Relaxed structures: MnCo4Pd

Films of MnCo4Pd with (110) faces were cut to different thicknesses. Each has the bulk's composition, and bare surfaces. Indices refer to the conventional cell of the ordered crystal (P2/m). On the hexagonal axes of the simpler crystal in which Mn and Pd aren't told apart, (110) is of the type {10-10}. The in-plane lattice was held at the bulk's, and all atoms relaxed.

MnCo4Pd (P2/m), spin-polarized, relaxed in PBEsol:
{"group": "P2/m", "cell": {"a": 4.37, "b": 2.565, "c": 6.202, "beta": 91.15}, "sites": [["Co", "2m", 0.3346, 0, 0.6503], ["Co", "2n", 0.1631, 0.5, 0.3429], ["Mn", "1a", 0, 0, 0], ["Pd", "1e", 0.5, 0.5, 0]]}

The (110) surface of MnCo4Pd (P2/m), 4.4 Å film, spin-polarized, relaxed in PBEsol:
12
Lattice="6.2017 -0.0005 0 -0.0864 5.0661 0 0 0 16.7042" pbc="T T F"
Co 3.362 1.968 6.871
Co 3.326 4.497 6.863
Mn 6.055 1.922 7.016
Pd 5.97 4.455 7.008
Co 1.854 0.674 8.125
Co 1.797 3.217 8.134
Co 4.404 0.682 8.571
Co 4.347 3.225 8.579
Mn 0.147 1.977 9.688
Pd 0.145 4.51 9.696
Co 2.839 1.931 9.833
Co 2.789 4.468 9.841

The (110) surface of MnCo4Pd (P2/m), 4.4 Å film, spin-polarized, relaxed in r2SCAN:
12
Lattice="6.3022 -0.07 0 -0.1446 5.1142 0 0 0 16.7042" pbc="T T F"
Co 3.352 4.497 6.846
Co 3.291 1.95 6.944
Mn 6.156 1.858 6.942
Pd 6.02 4.407 6.949
Co 1.82 0.64 8.121
Co 1.747 3.266 8.15
Co 4.512 0.599 8.554
Co 4.438 3.225 8.583
Co 2.967 1.916 9.76
Mn 0.102 2.007 9.762
Pd 0.093 4.573 9.755
Co 2.761 4.483 9.858

The (110) surface of MnCo4Pd (P2/m), 6.6 Å film, spin-polarized, relaxed in PBEsol:
18
Lattice="6.2017 -0.0005 0 -0.0864 5.0661 0 0 0 18.9175" pbc="T T F"
Co 4.075 0.034 6.738
Co 4.039 2.46 6.765
Mn 0.114 1.256 7.029
Pd -0.03 3.783 7.145
Co 2.182 0.041 8.024
Co 2.1 2.579 8.015
Co 4.023 3.834 8.736
Co 4.095 1.306 8.755
Pd 0.043 0.067 9.459
Mn 0 2.6 9.459
Co 2.178 1.365 10.182
Co 2.107 3.893 10.162
Co 4.106 0.091 10.894
Co 4.102 2.619 10.902
Pd 0.03 1.416 11.772
Mn 6.087 3.943 11.888
Co 2.213 0.099 12.18
Co 2.162 2.739 12.152

The (110) surface of MnCo4Pd (P2/m), 6.6 Å film, spin-polarized, relaxed in r2SCAN:
18
Lattice="6.3022 -0.07 0 -0.1446 5.1142 0 0 0 18.9175" pbc="T T F"
Co 4.059 2.418 6.725
Co 3.946 5.029 6.683
Mn 0.117 1.198 6.939
Pd -0.078 3.753 7.12
Co 2.107 2.576 8.017
Co 2.058 5.068 8.05
Co 4.134 1.235 8.709
Co 4.039 3.822 8.71
Pd 0.043 0.067 9.459
Mn -0.029 2.624 9.459
Co 2.205 1.355 10.207
Co 2.109 3.942 10.209
Co 4.186 0.11 10.867
Co 4.136 2.601 10.901
Pd 0.02 1.494 11.798
Mn 6.126 3.98 11.978
Co 2.298 0.149 12.234
Co 2.184 2.759 12.192

The (110) surface of MnCo4Pd (P2/m), 8.9 Å film, spin-polarized, relaxed in PBEsol:
24
Lattice="6.2017 -0.0005 0 -0.0864 5.0661 0 0 0 21.1307" pbc="T T F"
Co 4.097 0.056 6.775
Co 4.071 2.477 6.792
Mn 0.165 1.257 6.98
Pd 0.001 3.79 7.114
Co 2.121 2.567 8.038
Co 2.2 0.013 8.07
Co 4.102 1.308 8.781
Co 4.033 3.832 8.759
Pd 0.051 0.075 9.415
Mn 0.013 2.597 9.401
Co 2.192 1.345 10.191
Co 2.114 3.869 10.208
Co 4.096 0.088 10.939
Co 4.088 2.629 10.922
Pd 0.034 1.358 11.716
Mn -0.014 3.902 11.73
Co 2.186 0.124 12.349
Co 2.168 2.666 12.372
Co 4.088 1.42 13.06
Co 4.08 3.931 13.093
Pd -0.001 2.709 14.016
Mn 6.123 0.176 14.151
Co 2.13 4.021 14.338
Co 2.191 1.377 14.356

The (110) surface of MnCo4Pd (P2/m), 8.9 Å film, spin-polarized, relaxed in r2SCAN:
24
Lattice="6.3022 -0.07 0 -0.1446 5.1142 0 0 0 21.1307" pbc="T T F"
Co 4.086 2.428 6.744
Co 3.961 5.038 6.721
Mn 0.173 1.191 6.863
Pd -0.048 3.749 7.057
Co 2.123 2.537 8.015
Co 2.062 5.014 8.068
Co 4.124 1.224 8.722
Co 4.053 3.798 8.734
Pd 0.037 0.065 9.381
Mn -0.04 2.599 9.384
Co 2.202 1.3 10.214
Co 2.114 3.887 10.215
Co 4.171 0.075 10.917
Co 4.115 2.603 10.916
Mn -0.033 3.96 11.746
Pd 0.035 1.38 11.75
Co 2.249 0.152 12.409
Co 2.176 2.692 12.396
Co 4.167 1.476 13.063
Co 4.106 3.953 13.116
Pd -0.026 2.81 14.074
Mn 6.201 0.185 14.267
Co 2.268 1.452 14.41
Co 2.143 4.062 14.386
